Relaxed structures: Sn2SeS3

In a sheet of Sn2SeS3, a fraction x of the Sn atoms was replaced by Hf. Every composition used one cell of 12 atoms with 4 of these sites, and the atoms and the in-plane lattice relaxed.

A sheet of HfSn3Se2S6, relaxed in PBE:
12
Lattice="-3.7407 6.479 0 -3.7407 -6.479 0 0 0 16.292" pbc="T T F"
Se -3.741 -4.319 6.517
S -5.597 -1.072 6.691
S -1.885 -1.072 6.691
S -3.741 2.143 6.691
Sn -1.87 -3.24 8.146
Hf -3.741 0 8.146
Sn 0 0 8.146
Sn -1.87 3.24 8.146
S -3.741 -2.143 9.601
S -5.597 1.072 9.601
S -1.885 1.072 9.601
Se -3.741 4.319 9.775

A sheet of HfSnSeS3, relaxed in PBE:
12
Lattice="-3.6946 6.4984 0 -3.6946 -6.4984 0 0 0 16.2982" pbc="T T F"
Se -3.695 -4.306 6.498
S -5.531 -1.097 6.701
S -1.858 -1.097 6.701
S -3.695 2.241 6.706
Hf -1.847 -3.249 8.149
Sn -3.695 0 8.149
Sn 0 0 8.149
Hf -1.847 3.249 8.149
S -3.695 -2.241 9.592
S -5.531 1.097 9.598
S -1.858 1.097 9.598
Se -3.695 4.306 9.8

A sheet of Hf3SnSe2S6, relaxed in PBE:
12
Lattice="-3.7147 6.4341 0 -3.6923 -6.4212 0 0 0 16.3045" pbc="T T F"
Se -3.702 -4.282 6.503
S -5.566 -1.069 6.732
S -1.844 -1.02 6.711
S -3.662 2.13 6.711
Sn -1.846 -3.211 8.152
Hf -3.704 0.006 8.152
Hf 0 0 8.152
Hf -1.857 3.217 8.152
S -3.745 -2.117 9.593
S -5.563 1.033 9.593
S -1.841 1.082 9.572
Se -3.705 4.295 9.802

A sheet of Hf2SeS3, relaxed in PBE:
12
Lattice="-3.6803 6.3745 0 -3.6803 -6.3745 0 0 0 16.3107" pbc="T T F"
Se -3.68 -4.25 6.517
S -5.526 -1.065 6.73
S -1.835 -1.065 6.73
S -3.68 2.131 6.73
Hf -1.84 -3.187 8.155
Hf -3.68 0 8.155
Hf 0 0 8.155
Hf -1.84 3.187 8.155
S -3.68 -2.131 9.581
S -5.526 1.065 9.581
S -1.835 1.065 9.581
Se -3.68 4.25 9.793
